Relaxed structures: CuNiF4

In CuNiF4, every Cu atom was replaced by Li or Ag. Each began in the structure of CuNiF4, and the atoms and the lattice relaxed within its symmetry.

CuNiF4 (Cmmm), spin-polarized, unstable to distortion according to a learned potential, relaxed in PBE (Quantum ESPRESSO):
{"group": "Cmmm", "cell": {"a": 6.614, "b": 6.809, "c": 3.118}, "sites": [["Cu", "2c", 0, 0.5, 0.5], ["F", "4g", 0.1994, 0.5, 0], ["F", "4j", 0, 0.1899, 0.5], ["Ni", "2a", 0, 0, 0]]}
